Relaxed structures: IrV

The outermost plane of Ir on both faces of a (110) film of IrV was replaced by Al, Rh or Pt. The film has 8 atoms in its cell. They relaxed, at the in-plane lattice that an earlier step gave it.

A (110) film of IrV, about 8 Å thick, relaxed in PBEsol (VASP):
8
Lattice="3.6392 0 0 0 3.8469 0 0 0 18.7746" pbc="T T F"
V 1.82 0 6.607
Ir 0 1.923 6.566
Ir 0 0 8.435
V 1.82 1.923 8.432
V 1.82 0 10.343
Ir 0 1.923 10.339
Ir 0 0 12.209
V 1.82 1.923 12.168

A (110) film of IrV, about 8 Å thick, with Al for the outermost Ir, relaxed in PBEsol (VASP):
8
Lattice="3.6392 0 0 0 3.8469 0 0 0 18.6499" pbc="T T F"
Al 0 1.923 6.397
V 1.82 0 6.622
Ir 0 0 8.33
V 1.82 1.923 8.438
V 1.82 0 10.212
Ir 0 1.923 10.32
V 1.82 1.923 12.028
Al 0 0 12.253

A (110) film of IrV, about 8 Å thick, with Rh for the outermost Ir, spin-polarized, relaxed in PBEsol (VASP):
8
Lattice="3.6392 0 0 0 3.8469 0 0 0 18.6499" pbc="T T F"
Rh 0 1.923 6.473
V 1.82 0 6.658
Ir 0 0 8.355
V 1.82 1.923 8.377
V 1.82 0 10.273
Ir 0 1.923 10.295
V 1.82 1.923 11.992
Rh 0 0 12.177

A (110) film of IrV, about 8 Å thick, with Pt for the outermost Ir, spin-polarized, relaxed in PBEsol (VASP):
8
Lattice="3.6392 0 0 0 3.8469 0 0 0 18.6499" pbc="T T F"
Pt 0 1.923 6.494
V 1.82 0 6.576
Ir 0 0 8.368
V 1.82 1.923 8.374
V 1.82 0 10.276
Ir 0 1.923 10.282
V 1.82 1.923 12.074
Pt 0 0 12.156
